Relaxed structures: Cd4Zn2S3Te3

In Cd4Zn2S3Te3, one Cd atom in 8 (site 3 of 4) was replaced by Ag, Au or Bi. All runs used one cell of 24 atoms, in which the atoms and the lattice relaxed.

Cd4Zn2S3Te3 (P1), relaxed in PBEsol:
24
Lattice="-0.0006 8.4821 -0.0001 -2.4567 4.2412 7.0111 10.9632 -2.1214 -0.032" pbc="T T T"
Zn 7.605 -0.001 0.063
Zn 7.605 4.24 0.063
Zn 0.002 4.241 0.175
Zn 0.001 8.482 0.175
S 9.864 -0.001 0.749
Te 6.18 2.12 0.702
S 9.864 4.24 0.749
Te 6.18 6.361 0.702
S 2.234 4.241 0.893
S 2.234 8.482 0.893
Cd -1.116 2.12 3.313
Cd -1.116 6.361 3.313
Cd 6.115 2.121 3.42
Cd 6.115 6.362 3.42
Cd 2.227 4.241 3.472
Cd 2.227 8.482 3.472
S 1.162 6.362 4.378
S 1.162 10.603 4.378
Te 8.616 2.119 4.534
Te 4.787 4.241 4.49
Te 8.616 6.36 4.534
Te 4.787 8.482 4.49
Cd 0.948 6.362 6.936
Cd 0.948 10.603 6.936

Cd4Zn2S3Te3 (P1), relaxed in HSE06:
24
Lattice="0.0018 8.5816 -0.0013 -2.4765 4.2892 7.0872 11.0955 -2.1431 -0.0184" pbc="T T T"
Zn 7.684 0.002 0.077
Zn 7.684 4.293 0.076
Zn 0.011 4.29 0.165
Zn 0.011 8.581 0.164
Te 6.254 2.148 0.746
Te 6.255 6.439 0.745
S 9.98 0.002 0.778
S 9.981 4.293 0.777
S 2.272 4.293 0.891
S 2.273 8.584 0.891
Cd -1.123 2.141 3.357
Cd -1.122 6.432 3.356
Cd 6.185 2.146 3.491
Cd 2.266 4.291 3.506
Cd 6.186 6.437 3.491
Cd 2.267 8.582 3.505
S 1.185 2.147 4.414
S 1.186 6.437 4.414
Te 4.845 4.292 4.548
Te 4.846 8.583 4.547
Te 8.726 2.144 4.582
Te 8.727 6.435 4.582
Cd 0.984 6.436 7.003
Cd 0.985 10.727 7.002

Ag substituting for Cd (site 3 of 4) in Cd4Zn2S3Te3 (P1), 1 in 8, relaxed in PBEsol:
24
Lattice="0 8.3037 -0.0001 -2.4761 4.1518 7.0374 11.0082 -2.076 -0.0473" pbc="T T T"
Zn 7.686 0.001 0.04
Zn 7.663 4.151 0.065
Zn 0.046 4.153 0.188
Zn 0.03 8.305 0.208
Te 6.189 2.073 0.703
Te 6.181 6.231 0.686
S 9.916 -0.001 0.757
S 9.91 4.151 0.754
S 2.243 4.153 0.892
S 2.254 8.306 0.909
Cd -1.061 2.07 3.335
Cd -1.028 6.226 3.333
Cd 6.161 2.148 3.43
Ag 2.162 4.147 3.391
Cd 6.131 6.158 3.408
Cd 2.207 8.311 3.493
S 1.178 2.097 4.397
S 1.203 6.21 4.403
Te 4.656 4.148 4.523
Te 8.608 6.215 4.537
Te 4.812 8.308 4.503
Te 8.639 2.082 4.561
Cd 0.893 6.261 6.912
Cd 0.888 10.35 6.908

Ag substituting for Cd (site 3 of 4) in Cd4Zn2S3Te3 (P1), 1 in 8, relaxed in r2SCAN:
24
Lattice="-0.0006 8.3939 -0.0004 -2.4952 4.1968 7.1254 11.0801 -2.0992 -0.052" pbc="T T T"
Zn 7.724 0.001 0.035
Zn 7.706 4.196 0.059
Zn 0.043 4.195 0.178
Zn 0.027 8.395 0.207
Te 6.237 2.097 0.725
Te 6.227 6.297 0.705
S 9.973 -0.001 0.76
S 9.97 4.196 0.757
S 2.247 4.198 0.884
S 2.258 8.396 0.92
Cd -1.07 2.098 3.368
Ag 2.186 4.191 3.439
Cd 6.171 6.234 3.445
Cd -1.039 6.289 3.367
Cd 6.202 2.16 3.47
Cd 2.221 8.4 3.533
S 1.201 6.291 4.463
S 1.178 10.499 4.457
Te 8.701 2.103 4.619
Te 4.714 4.194 4.583
Te 8.67 6.283 4.587
Te 4.845 8.396 4.564
Cd 0.894 6.328 6.996
Cd 0.886 10.463 6.992

Ag substituting for Cd (site 3 of 4) in Cd4Zn2S3Te3 (P1), 1 in 8, relaxed in HSE06:
24
Lattice="0.0041 8.3955 -0.0085 -2.498 4.1893 7.1167 11.1735 -2.0934 -0.0246" pbc="T T T"
Zn 7.807 0.004 0.074
Zn 7.782 4.203 0.096
Zn 0.054 4.19 0.176
Zn 0.038 8.388 0.196
Te 6.285 2.103 0.734
Te 6.278 6.307 0.715
S 10.066 0.003 0.801
S 10.06 4.202 0.792
S 2.279 4.201 0.863
S 2.293 8.398 0.897
Cd -1.057 2.09 3.387
Ag 2.244 4.192 3.436
Cd -1.036 6.293 3.382
Cd 6.263 2.145 3.485
Cd 6.231 6.239 3.461
Cd 2.245 8.398 3.514
S 1.216 6.297 4.446
S 1.202 10.495 4.438
Te 8.766 2.104 4.622
Te 4.771 4.191 4.603
Te 8.733 6.292 4.591
Te 4.874 8.399 4.574
Cd 0.921 6.323 6.977
Cd 0.917 10.455 6.969

Au substituting for Cd (site 3 of 4) in Cd4Zn2S3Te3 (P1), 1 in 8, relaxed in PBEsol:
24
Lattice="0.0006 8.3071 0.0011 -2.4801 4.1542 7.0512 10.9611 -2.0761 -0.0706" pbc="T T T"
Zn 7.639 0.006 -0.001
Zn 7.63 4.154 0.034
Zn 0.044 4.151 0.209
Zn 0.024 8.31 0.211
S 9.866 0.001 0.738
Te 6.164 2.079 0.682
S 9.87 4.152 0.736
Te 6.162 6.234 0.666
S 2.237 4.154 0.934
S 2.245 8.311 0.91
Cd -1.089 2.08 3.336
Cd -1.042 6.212 3.333
Cd 6.11 2.149 3.398
Au 2.128 4.139 3.415
Cd 6.117 6.171 3.38
Cd 2.2 8.315 3.49
S 1.164 2.107 4.398
S 1.198 6.201 4.402
Te 4.624 4.166 4.492
Te 8.588 6.209 4.544
Te 4.794 8.307 4.493
Te 8.581 2.086 4.555
Cd 0.885 6.264 6.932
Cd 0.879 10.357 6.934

Au substituting for Cd (site 3 of 4) in Cd4Zn2S3Te3 (P1), 1 in 8, relaxed in r2SCAN:
24
Lattice="0.0029 8.3874 0.0003 -2.5007 4.1931 7.1267 11.0502 -2.093 -0.0735" pbc="T T T"
Zn 7.687 0.009 0
Zn 7.685 4.197 0.034
Zn 0.041 4.192 0.195
Zn 0.023 8.392 0.207
S 9.938 0.006 0.737
Te 6.221 2.104 0.708
S 9.946 4.195 0.737
Te 6.218 6.297 0.691
S 2.247 4.196 0.917
S 2.252 8.394 0.92
Cd -1.094 2.103 3.364
Cd 6.163 2.165 3.446
Au 2.162 4.169 3.443
Cd 6.17 6.238 3.427
Cd -1.042 6.265 3.363
Cd 2.217 8.394 3.528
S 1.17 2.123 4.448
S 1.21 6.262 4.449
Te 4.675 4.208 4.544
Te 4.832 8.389 4.547
Te 8.66 2.107 4.603
Te 8.67 6.271 4.581
Cd 0.893 6.32 7.002
Cd 0.886 10.464 7.007

Au substituting for Cd (site 3 of 4) in Cd4Zn2S3Te3 (P1), 1 in 8, relaxed in HSE06:
24
Lattice="0.0091 8.3658 0.0061 -2.5191 4.1853 7.1306 11.1516 -2.0796 -0.0721" pbc="T T T"
Zn 7.768 0.014 0.015
Zn 7.762 4.192 0.057
Zn 0.057 4.18 0.204
Zn 0.034 8.367 0.211
Te 6.27 2.101 0.707
Te 6.272 6.288 0.698
S 10.033 0.01 0.753
S 10.039 4.192 0.757
S 2.283 4.188 0.913
S 2.286 8.373 0.91
Cd -1.083 2.093 3.381
Cd 6.23 2.16 3.45
Cd 6.235 6.234 3.441
Cd -1.046 6.258 3.387
Au 2.213 4.168 3.452
Cd 2.24 8.377 3.523
S 1.181 2.123 4.441
S 1.213 6.255 4.445
Te 4.72 4.199 4.547
Te 8.729 2.106 4.591
Te 8.734 6.27 4.581
Te 4.861 8.376 4.555
Cd 0.907 6.311 6.997
Cd 0.908 10.437 7.004

Bi substituting for Cd (site 3 of 4) in Cd4Zn2S3Te3 (P1), 1 in 8, relaxed in PBEsol:
24
Lattice="-0.0038 8.5773 -0.0143 -2.4065 4.2779 7.1078 10.8649 -2.149 0.0156" pbc="T T T"
Zn 0.002 4.297 0.111
Zn 7.58 4.294 0.115
Zn 7.601 -0.002 0.155
Zn 0.039 8.593 0.179
S 2.314 4.29 0.534
S 9.849 -0.002 0.84
S 9.845 4.303 0.811
Te 6.191 6.425 0.826
Te 6.228 2.156 0.867
S 2.3 8.592 0.881
Bi 1.711 4.252 3.221
Cd -1.075 6.457 3.35
Cd 9.667 -0.039 3.392
Cd 5.89 6.27 3.546
Cd 2.372 8.599 3.459
Cd 6.049 2.252 3.612
S 1.204 6.587 4.487
S 1.093 10.529 4.483
Te 8.43 6.381 4.592
Te 4.854 8.574 4.616
Te 8.596 2.172 4.676
Te 4.482 4.23 4.7
Cd 1.139 6.378 7.043
Cd 1.107 10.772 7.029

Bi substituting for Cd (site 3 of 4) in Cd4Zn2S3Te3 (P1), 1 in 8, relaxed in r2SCAN:
24
Lattice="-0.0028 8.6431 -0.0137 -2.4044 4.3111 7.1914 10.9581 -2.1642 0.0496" pbc="T T T"
Zn -0.002 4.328 0.065
Zn 7.664 0.003 0.204
Zn 7.628 4.325 0.151
Zn 0.042 8.655 0.179
S 2.311 4.322 0.521
S 9.916 4.328 0.842
S 9.93 0.004 0.883
Te 6.269 2.174 0.931
Te 6.235 6.476 0.879
S 2.31 8.653 0.902
Bi 1.802 4.286 3.254
Cd -1.079 6.485 3.376
Cd 9.785 -0.022 3.462
Cd 2.391 8.653 3.508
Cd 5.963 6.344 3.627
Cd 6.109 2.263 3.706
S 1.221 6.611 4.532
S 1.14 10.635 4.53
Te 8.535 6.437 4.653
Te 4.881 8.643 4.714
Te 8.678 2.182 4.775
Te 4.583 4.283 4.82
Cd 1.167 6.428 7.119
Cd 1.138 10.849 7.105

Bi substituting for Cd (site 3 of 4) in Cd4Zn2S3Te3 (P1), 1 in 8, relaxed in HSE06:
24
Lattice="0.004 8.6385 -0.0129 -2.3957 4.3075 7.1815 11.0016 -2.1543 0.0728" pbc="T T T"
Zn 0.031 4.326 0.101
Zn 7.719 0.005 0.199
Zn 7.645 4.339 0.171
Zn 0.064 8.649 0.175
S 2.371 4.325 0.473
S 2.354 0.013 0.904
S 9.983 0 0.935
S 9.955 4.345 0.883
Te 6.263 6.49 0.921
Te 6.297 2.176 0.965
Bi 1.757 4.285 3.173
Cd -1.078 6.452 3.398
Cd 9.835 -0.018 3.515
Cd 2.413 8.644 3.515
Cd 6.101 2.297 3.739
Cd 6.001 6.335 3.674
S 1.237 6.588 4.503
S 1.168 10.652 4.503
Te 8.578 6.431 4.681
Te 4.905 8.648 4.717
Te 8.682 2.174 4.789
Te 4.584 4.303 4.851
Cd 1.235 6.428 7.086
Cd 1.209 10.846 7.074
